Relaxed structures: CdHg3Se4

The amount of Sb in CdHg3Se4 was varied, by putting it in place of one Hg atom (site 2 of 2) in cells of 32 and 16 atoms. In each cell the atoms and the lattice relaxed.

CdHg3Se4 (Pmn21), relaxed in SG4 (VASP):
{"group": "Pmn2_1", "cell": {"a": 8.678, "b": 7.511, "c": 7.082}, "sites": [["Cd", "2a", 0, 0.8335, 0.4996], ["Hg", "2a", 0, 0.1658, 0.9996], ["Hg", "4b", 0.2498, 0.3335, 0.499], ["Se", "2a", 0, 0.1653, 0.6232], ["Se", "2a", 0, 0.8325, 0.1255], ["Se", "4b", 0.2492, 0.6675, 0.6227]]}

CdHg3Se4 (Pmn21), relaxed in LDA (VASP):
{"group": "Pmn2_1", "cell": {"a": 8.583, "b": 7.43, "c": 7.022}, "sites": [["Cd", "2a", 0, 0.833, 0.4996], ["Hg", "2a", 0, 0.1654, 0.9989], ["Hg", "4b", 0.2498, 0.3335, 0.4986], ["Se", "2a", 0, 0.1645, 0.6232], ["Se", "2a", 0, 0.8323, 0.1268], ["Se", "4b", 0.2489, 0.6677, 0.6229]]}

CdHg3Se4 (Pmn21), relaxed in r2SCAN+D3(BJ) (our DFT code):
{"group": "Pmn2_1", "cell": {"a": 8.676, "b": 7.511, "c": 7.103}, "sites": [["Cd", "2a", 0, 0.8332, 0.4994], ["Hg", "2a", 0, 0.1659, 0.9987], ["Hg", "4b", 0.2499, 0.3336, 0.4985], ["Se", "2a", 0, 0.1649, 0.6234], ["Se", "2a", 0, 0.8326, 0.1266], ["Se", "4b", 0.249, 0.6677, 0.6232]]}

CdHg3Se4 (Pmn21), relaxed in HSE06 (our DFT code):
{"group": "Pmn2_1", "cell": {"a": 8.723, "b": 7.556, "c": 7.115}, "sites": [["Cd", "2a", 0, 0.8333, 0.4989], ["Hg", "2a", 0, 0.1673, 0.0006], ["Hg", "4b", 0.2495, 0.3337, 0.5003], ["Se", "2a", 0, 0.1652, 0.6227], ["Se", "2a", 0, 0.8331, 0.1236], ["Se", "4b", 0.249, 0.6673, 0.6225]]}

CdHg3Se4 (Pmn21), relaxed in PBEsol+D3 (SIESTA):
{"group": "Pmn2_1", "cell": {"a": 8.661, "b": 7.48, "c": 6.95}, "sites": [["Cd", "2a", 0, 0.8344, 0.5], ["Hg", "2a", 0, 0.1595, 0.0082], ["Hg", "4b", 0.2463, 0.3336, 0.4993], ["Se", "2a", 0, 0.1643, 0.6248], ["Se", "2a", 0, 0.8256, 0.1226], ["Se", "4b", 0.2492, 0.6688, 0.6186]]}

Sb substituting for Hg (site 2 of 2) in CdHg3Se4 (Pmn21), 8.33% Sb, relaxed in r2SCAN (our DFT code):
32
Lattice="-0.0875 -7.517 7.1278 -0.0269 7.6542 7.2742 -8.8124 0.0337 7.2714" pbc="T T T"
Se -0.072 -1.208 2.926
Cd -0.043 1.339 3.723
Se -0.177 -6.299 6.226
Se -2.345 -2.426 6.331
Se -4.353 1.263 6.354
Hg -2.299 -4.954 7.135
Hg -2.257 2.653 7.278
Cd -4.462 -1.188 7.386
Hg -0.158 6.459 7.567
Se -6.739 2.493 9.756
Se -2.273 -4.963 9.869
Se -4.408 6.439 9.887
Se -4.362 -1.165 10.037
Se -2.257 2.528 9.987
Hg -6.579 -2.476 10.721
Hg -4.46 -6.162 10.787
Hg -2.138 -2.474 10.85
Hg -4.547 1.396 10.863
Sb -6.472 4.972 10.923
Hg -2.282 5.031 10.881
Se -6.636 -2.45 13.482
Se -2.301 -2.347 13.551
Se -4.542 1.436 13.561
Se -8.848 1.436 13.659
Se -6.752 5.347 13.903
Hg -6.721 -5.051 14.032
Hg -8.856 -1.183 14.092
Cd -4.516 -1.107 14.3
Hg -6.661 2.771 14.508
Se -8.692 -1.258 17.108
Se -6.747 2.621 17.229
Cd -8.876 1.266 18.105

Sb substituting for Hg (site 2 of 2) in CdHg3Se4 (Pmn21), 8.33% Sb, relaxed in PBEsol (our DFT code):
32
Lattice="-0.0868 -7.4851 7.0475 -0.0265 7.5998 7.1692 -8.747 0.0224 7.1777" pbc="T T T"
Se -0.069 -1.217 2.844
Cd -0.059 1.291 3.671
Se -0.159 -6.255 6.163
Se -2.301 -2.432 6.264
Se -4.333 1.248 6.279
Se -0.044 1.357 6.312
Hg -2.283 -4.946 7.062
Cd -4.426 -1.207 7.248
Hg -2.238 2.611 7.176
Hg -0.157 6.416 7.39
Se -6.694 2.434 9.66
Se -2.256 -4.95 9.758
Se -4.339 6.426 9.754
Se -4.349 -1.175 9.883
Se -2.241 2.527 9.857
Hg -6.545 -2.466 10.596
Hg -4.437 -6.136 10.662
Hg -2.153 -2.47 10.692
Hg -4.487 1.365 10.704
Hg -2.262 5.017 10.746
Sb -6.417 4.948 10.774
Se -6.593 -2.454 13.317
Se -2.289 -2.376 13.368
Se -4.492 1.392 13.38
Se -6.698 5.255 13.665
Hg -6.661 -5.019 13.936
Hg -8.779 -1.204 14.043
Cd -4.476 -1.132 14.119
Hg -6.614 2.686 14.297
Se -8.674 -1.238 16.903
Se -6.689 2.6 16.988
Cd -8.807 1.276 17.865

Sb substituting for Hg (site 2 of 2) in CdHg3Se4 (Pmn21), 8.33% Sb, relaxed in SG4 (VASP):
32
Lattice="-0.1192 -7.4891 7.0298 -0.0374 7.6282 7.1768 -8.7771 0.0221 7.199" pbc="T T T"
Se -0.079 -1.223 2.868
Cd -0.083 1.29 3.694
Se -0.196 -6.257 6.146
Se -2.335 -2.422 6.258
Se -4.351 1.253 6.29
Se -0.068 1.368 6.336
Hg -2.321 -4.94 7.042
Cd -4.475 -1.214 7.247
Hg -2.263 2.636 7.196
Hg -0.21 6.46 7.431
Se -2.298 -4.937 9.744
Se -6.768 2.455 9.671
Se -4.368 6.476 9.771
Se -4.367 -1.17 9.887
Se -2.274 2.532 9.874
Hg -6.562 -2.466 10.601
Hg -4.483 -6.111 10.654
Hg -2.14 -2.452 10.677
Hg -4.554 1.383 10.674
Hg -2.302 5.035 10.738
Sb -6.369 4.927 10.842
Se -6.64 -2.453 13.324
Se -2.344 -2.358 13.359
Se -4.542 1.425 13.363
Se -6.783 5.305 13.669
Hg -6.718 -5.028 13.922
Hg -8.829 -1.207 14.055
Cd -4.532 -1.102 14.114
Hg -6.656 2.726 14.284
Se -8.653 -1.267 16.945
Se -6.754 2.633 16.983
Cd -8.85 1.265 17.874

Sb substituting for Hg (site 2 of 2) in CdHg3Se4 (Pmn21), 8.33% Sb, relaxed in r2SCAN+D3(BJ) (our DFT code):
32
Lattice="-0.1304 -7.4594 7.0462 -0.0464 7.6283 7.2255 -8.7848 0.0358 7.244" pbc="T T T"
Se -0.071 -1.207 2.926
Cd -0.081 1.322 3.726
Se -0.235 -6.24 6.142
Se -2.37 -2.389 6.275
Se -4.346 1.266 6.317
Se -0.073 1.405 6.368
Hg -2.34 -4.905 7.063
Hg -2.273 2.673 7.243
Cd -4.497 -1.187 7.306
Hg -0.242 6.477 7.552
Se -6.791 2.478 9.695
Se -2.316 -4.906 9.774
Se -4.38 6.457 9.83
Se -4.353 -1.163 9.943
Se -2.296 2.511 9.923
Hg -4.496 -6.085 10.69
Hg -6.544 -2.458 10.665
Hg -2.099 -2.428 10.739
Hg -4.604 1.38 10.733
Hg -2.293 5.006 10.794
Sb -6.345 4.907 10.92
Se -6.655 -2.427 13.396
Se -2.367 -2.294 13.42
Se -4.586 1.471 13.427
Se -6.827 5.383 13.768
Hg -6.751 -5.024 13.926
Hg -8.857 -1.171 14.055
Cd -4.564 -1.053 14.183
Hg -6.676 2.814 14.373
Se -8.608 -1.268 17.026
Se -6.791 2.647 17.081
Cd -8.878 1.255 17.966

Sb substituting for Hg (site 2 of 2) in CdHg3Se4 (Pmn21), 8.33% Sb, relaxed in HSE06 (our DFT code):
32
Lattice="-0.0005 -7.532 7.2789 0.0139 7.5671 7.3206 -8.7134 0.0096 7.2937" pbc="T T T"
Se -0.049 -1.194 2.838
Se -0.054 -6.315 6.335
Se -2.22 -2.487 6.396
Se -4.306 1.234 6.39
Hg -2.179 -5 7.32
Hg -2.177 2.572 7.336
Cd -4.32 -1.21 7.463
Hg -0.001 6.332 7.49
Se -6.54 2.544 9.857
Se -4.388 6.253 9.935
Se -2.18 -5.033 10.022
Se -2.156 2.506 10.04
Se -4.299 -1.186 10.122
Hg -6.525 -2.489 10.833
Sb -6.546 5.002 10.95
Hg -4.344 -6.284 10.983
Hg -2.168 -2.55 11.017
Cd -0.005 1.215 10.974
Cd -8.699 1.34 10.996
Hg -4.348 1.338 11.045
Hg -2.158 4.98 11.032
Se -6.509 -2.487 13.575
Se -2.137 -2.453 13.699
Se -4.368 1.316 13.715
Se -8.684 1.356 13.673
Se -6.5 5.108 14.062
Hg -6.551 -5.037 14.295
Hg -8.698 -1.208 14.337
Cd -4.36 -1.229 14.48
Hg -6.519 2.554 14.74
Se -8.671 -1.274 17.171
Se -6.539 2.501 17.419

Sb substituting for Hg (site 2 of 2) in CdHg3Se4 (Pmn21), 8.33% Sb, relaxed in LDA (CP2K):
32
Lattice="-0.1119 -7.4036 6.992 -0.0564 7.5132 7.1085 -8.6687 0.0223 7.1534" pbc="T T T"
Se -0.07 -1.232 2.76
Cd -0.128 1.222 3.64
Se -0.191 -6.138 6.082
Se -2.283 -2.39 6.21
Se -4.342 1.248 6.24
Se -0.091 1.3 6.251
Hg -2.308 -4.882 7.03
Cd -4.432 -1.22 7.149
Hg -2.23 2.576 7.127
Hg -0.289 6.394 7.275
Se -6.697 2.372 9.627
Se -2.283 -4.87 9.678
Se -4.237 6.442 9.657
Se -4.325 -1.194 9.769
Se -2.26 2.499 9.766
Hg -4.451 -6.01 10.606
Hg -6.491 -2.43 10.565
Hg -2.09 -2.386 10.565
Hg -4.482 1.318 10.566
Hg -2.272 4.968 10.675
Sb -6.032 4.751 10.866
Se -6.637 -2.397 13.227
Se -2.376 -2.368 13.213
Se -4.501 1.389 13.223
Se -6.756 5.199 13.518
Hg -6.639 -4.916 13.928
Cd -4.522 -1.109 14.011
Hg -6.601 2.643 14.181
Hg -8.753 -1.19 14.258
Se -6.709 2.592 16.835
Se -8.47 -1.3 16.931
Cd -8.778 1.212 17.721

Sb substituting for Hg (site 2 of 2) in CdHg3Se4 (Pmn21), 16.7% Sb, relaxed in r2SCAN (our DFT code):
16
Lattice="0.1815 0.0443 7.162 -0.0994 7.6253 0.0453 -8.7246 0.1155 -0.2202" pbc="T T T"
Hg -2.154 2.604 0.01
Cd -4.357 6.45 0.118
Se -6.222 2.545 2.473
Se -0.21 6.568 2.57
Se -1.99 2.677 2.685
Se -4.716 6.27 2.779
Cd -8.525 1.516 3.298
Hg -3.985 1.138 3.54
Hg -2.354 5.259 3.525
Sb -7.129 4.903 3.573
Se -8.518 1.502 5.972
Se -4.108 1.329 6.236
Se -2.109 5.171 6.245
Se -6.335 5.276 6.236
Hg -6.325 2.664 6.924
Hg 0.082 6.452 6.997

Sb substituting for Hg (site 2 of 2) in CdHg3Se4 (Pmn21), 16.7% Sb, relaxed in PBEsol (our DFT code):
16
Lattice="0.165 0.0633 7.1008 -0.1107 7.5534 0.0661 -8.6446 0.1276 -0.1999" pbc="T T T"
Hg -2.131 2.596 0.015
Cd -4.317 6.407 0.149
Se -6.163 2.523 2.453
Se -0.236 6.527 2.575
Se -2.001 2.631 2.671
Se -4.667 6.198 2.78
Cd -8.452 1.547 3.299
Hg -4.012 1.127 3.529
Hg -2.326 5.168 3.519
Sb -7.085 4.881 3.563
Se -8.461 1.53 5.947
Se -4.09 1.354 6.191
Se -2.106 5.155 6.211
Se -6.299 5.274 6.204
Hg -8.573 6.545 6.775
Hg -6.284 2.684 6.877

Sb substituting for Hg (site 2 of 2) in CdHg3Se4 (Pmn21), 16.7% Sb, relaxed in SG4 (VASP):
16
Lattice="0.1758 0.0529 7.0908 -0.1055 7.5612 0.0547 -8.6401 0.1222 -0.2131" pbc="T T T"
Hg -2.136 2.591 0.01
Cd -4.289 6.415 0.152
Se -6.129 2.538 2.445
Se -0.226 6.526 2.554
Se -1.984 2.648 2.666
Se -4.708 6.192 2.774
Cd -8.425 1.54 3.266
Hg -3.965 1.098 3.511
Hg -2.344 5.202 3.491
Sb -7.128 4.845 3.562
Se -8.444 1.513 5.921
Se -4.081 1.34 6.179
Se -2.083 5.143 6.185
Se -6.26 5.265 6.161
Hg -8.539 6.527 6.723
Hg -6.28 2.684 6.858

Sb substituting for Hg (site 2 of 2) in CdHg3Se4 (Pmn21), 16.7% Sb, relaxed in LDA (VASP):
16
Lattice="0.1689 0.0627 7.0348 -0.1111 7.49 0.0655 -8.5574 0.1283 -0.2049" pbc="T T T"
Hg -2.102 2.578 0.008
Cd -4.261 6.358 0.155
Se -6.076 2.505 2.427
Se -1.971 2.612 2.644
Se -0.261 6.482 2.552
Se -4.653 6.139 2.749
Cd -8.351 1.537 3.255
Hg -3.962 1.102 3.488
Sb -7.065 4.822 3.535
Hg -2.335 5.118 3.489
Se -8.36 1.522 5.878
Se -4.036 1.34 6.128
Se -6.211 5.238 6.129
Se -2.073 5.118 6.151
Hg -8.461 6.495 6.714
Hg -6.205 2.675 6.812

Sb substituting for Hg (site 2 of 2) in CdHg3Se4 (Pmn21), 16.7% Sb, relaxed in r2SCAN+D3(BJ) (our DFT code):
16
Lattice="0.2051 0.0221 7.1067 -0.0824 7.593 0.0208 -8.6141 0.0979 -0.2502" pbc="T T T"
Hg -2.14 2.573 0.001
Cd -4.273 6.42 0.108
Se -6.072 2.536 2.429
Se -0.23 6.537 2.513
Se -1.897 2.704 2.65
Se -4.725 6.259 2.732
Cd -8.352 1.464 3.219
Hg -3.819 1.104 3.484
Sb -7.093 4.817 3.518
Hg -2.387 5.262 3.488
Se -8.379 1.44 5.879
Se -6.188 5.203 6.123
Se -4.032 1.279 6.168
Se -2.042 5.108 6.168
Hg -8.472 6.489 6.662
Hg -6.237 2.63 6.853

Sb substituting for Hg (site 2 of 2) in CdHg3Se4 (Pmn21), 16.7% Sb, relaxed in HSE06 (our DFT code):
16
Lattice="0.1621 0.0553 7.2132 -0.0915 7.6177 0.0575 -8.7245 0.1058 -0.1979" pbc="T T T"
Hg -2.139 2.616 0.015
Cd -4.361 6.434 0.121
Se -6.282 2.534 2.486
Se -0.206 6.555 2.605
Se -2.053 2.637 2.694
Se -4.655 6.257 2.809
Cd -8.577 1.514 3.36
Hg -4.085 1.164 3.609
Sb -7.036 4.946 3.586
Hg -2.297 5.182 3.602
Se -8.538 1.505 6.039
Se -4.125 1.349 6.29
Se -2.098 5.188 6.309
Se -6.355 5.275 6.303
Hg -6.341 2.659 6.985
Hg 0.082 6.472 7.106
